W2NbGeSi5 (Cm)

This crystal was modelled from W2MoGeSi5 (Cm; itself made from WSi2 by substitution) by replacing Mo by Nb.

GPAW relaxed the cell in PBE, with GPAW's PBE PAW data sets, plane waves to 500 eV, Gaussian smearing of 0.1 eV. A copy was also relaxed with the machine-learned potential MACE-MPA-0.

Computing times, on virtual CPUs of a shared server
Method | k-points | One run
PBE (GPAW) | 11×11×4 | 1.9 min on 8 CPUs
MACE-MPA-0 | n/a | under 1 s on 1 CPU
One run is the wall time to compute the 9-atom cell from scratch, at fixed geometry with those k-points, plus any analysis of its bands, orbitals and charges, which differs between methods.

The density of states is a broadened average over interpolated bands, and can be 20% or more from the value at the Fermi level itself.

The crystal is monoclinic (Cm). Its primitive cell in POSCAR format:
W2NbGeSi5
1.0
1.6366 -1.6314 4.0237
1.6366 1.6314 4.0237
-9.8213 0 0.003
Si Ge Nb W
5 1 1 2
Direct
0.3354 0.3354 0.1113
0.336 0.336 0.4494
0.6655 0.6655 0.556
0.3334 0.3334 0.775
0.6651 0.6651 0.884
0.6665 0.6665 0.2239
0.9984 0.9984 0.9964
0.0005 0.0005 0.3398
0.9991 0.9991 0.6642

Formation energy (eV/atom): PBE gives −0.319, MACE-MPA-0 gives −0.330
Volume per atom (Å³): PBE gives 14.33, MACE-MPA-0 gives 14.09
Bulk modulus (GPa): MACE-MPA-0 gives 238
Density of states at E_F (states/eV per atom): PBE gives 0.27

It has no band gap in PBE, and the states at the Fermi level are mainly W d and Nb d.

At 0 K, MACE-MPA-0 finds no imaginary vibration in a supercell of 36 atoms.